Ga4AlBN6 (R3)

The starting structure is that of GaN (P6_3mc), with 1/6 of the Ga replaced by Al and 1/6 of the Ga replaced by B in one ordered arrangement.

VASP relaxed the cell in r2SCAN, with PBE PAW potentials (B, N, Al, Ga_d), a 520 eV cutoff, Gaussian smearing of 0.02 eV. That geometry also served for the hybrid HSE06 (VASP). A copy was also relaxed with PBEsol (VASP).

Computing times, on virtual CPUs of a shared Intel Xeon server
Method | k-points | One run
r2SCAN (VASP) | 5×5×5 | 4.9 min on 1 CPU
PBEsol (VASP) | 5×5×5 | 2.6 min on 1 CPU
r2SCAN+rVV10 (VASP) | 5×5×5 | 4.5 min on 2 CPUs
HLE17 (VASP) | 5×5×5 | 4.8 min on 1 CPU
DD-RSH-CAM (VASP) | 3×3×3 | 5.2 min on 8 CPUs
HSE06 (VASP) | 3×3×3 | 3.6 min on 8 CPUs
RPA@r2SCAN (VASP) | n/a | 37 min on 16 CPUs
One run is the wall time to compute the 12-atom cell from scratch, at fixed geometry with those k-points, plus any analysis of its bands, orbitals and charges, which differs between methods. One run of DD-RSH-CAM (VASP) leaves out the run for its permittivity. Semilocal runs correct the energies, forces and stresses of HSE06 (VASP) for a coarse k-mesh, and a single run's time leaves them out. The RPA's time for a cell covers about twenty starts of its program, on the primitive cell and several k-meshes, which count as one run.

The HSE06 k-mesh is coarse, which can put its gap about 0.05 eV off.

{"space_group": "R3 (No. 146, hexagonal axes)", "abc_angstrom": [5.32, 5.32, 14.984], "angles": [90, 90, 120], "sites": [["B", "3a", 0, 0, 0.1665], ["N", "3a", 0, 0, 0.6322], ["N", "9b", 0.2937, 0.2915, 0.1306], ["N", "3a", 0, 0, 0.2774], ["N", "3a", 0, 0, 0.951], ["Al", "3a", 0, 0, 0.8287], ["Ga", "3a", 0, 0, 0.5037], ["Ga", "9b", 0.3354, 0.3226, 0.3329]]}

At 0 K, PBEsol finds no imaginary vibration at the zone centre. The RPA's numerical error is about 5 meV per atom in a crystal with a clear gap and 15 in one without, or at times three times that, so it doesn't resolve smaller differences. In RPA@r2SCAN (VASP), at the r2SCAN geometry, this crystal's formation energy from the elements is −0.757 eV/atom.

Property | r2SCAN | HSE06 | PBEsol
Band gap (eV) | 3.16 | 4.07 | 2.71
Formation energy (eV/atom) | −0.815 | n/a | −0.768
Volume per atom (Å³) | 10.20 | n/a | 10.15
Mean static permittivity | n/a | n/a | 10.3
Bulk modulus (GPa) | 216 | n/a | 209

In r2SCAN the gap is direct; the valence edge is mainly N p; the conduction edge is mainly N s and Ga s.